Relaxed structures: Ti2NbVO8

Hydrostatic pressure was applied to Ti2NbVO8. The atoms and the lattice relaxed at each pressure.

Ti2NbVO8 (Cmm2), at 3 GPa, spin-polarized, relaxed in PBEsol (Quantum ESPRESSO):
{"group": "Cmm2", "cell": {"a": 6.499, "b": 6.529, "c": 5.901}, "sites": [["Nb", "2b", 0, 0.5, 0.8785], ["O", "4d", 0.1943, 0, 0.8767], ["O", "4d", 0.1978, 0, 0.3741], ["O", "4e", 0, 0.3005, 0.1276], ["O", "4e", 0, 0.3018, 0.6227], ["Ti", "2a", 0, 0, 0.6151], ["Ti", "2b", 0, 0.5, 0.3754], ["V", "2a", 0, 0, 0.1289]]}

Ti2NbVO8 (Cmm2), at 6 GPa, spin-polarized, relaxed in PBEsol (Quantum ESPRESSO):
{"group": "Cmm2", "cell": {"a": 6.472, "b": 6.496, "c": 5.883}, "sites": [["Nb", "2b", 0, 0.5, 0.8789], ["O", "4d", 0.1942, 0, 0.8767], ["O", "4d", 0.1982, 0, 0.3735], ["O", "4e", 0, 0.2999, 0.1277], ["O", "4e", 0, 0.3014, 0.6225], ["Ti", "2a", 0, 0, 0.6153], ["Ti", "2b", 0, 0.5, 0.3757], ["V", "2a", 0, 0, 0.1292]]}

Ti2NbVO8 (Cmm2), at 12 GPa, spin-polarized, relaxed in PBEsol (Quantum ESPRESSO):
{"group": "Cmm2", "cell": {"a": 6.42, "b": 6.441, "c": 5.851}, "sites": [["Nb", "2b", 0, 0.5, 0.8785], ["O", "4d", 0.1941, 0, 0.877], ["O", "4d", 0.1988, 0, 0.373], ["O", "4e", 0, 0.2989, 0.1281], ["O", "4e", 0, 0.3005, 0.6223], ["Ti", "2a", 0, 0, 0.6156], ["Ti", "2b", 0, 0.5, 0.3752], ["V", "2a", 0, 0, 0.1297]]}
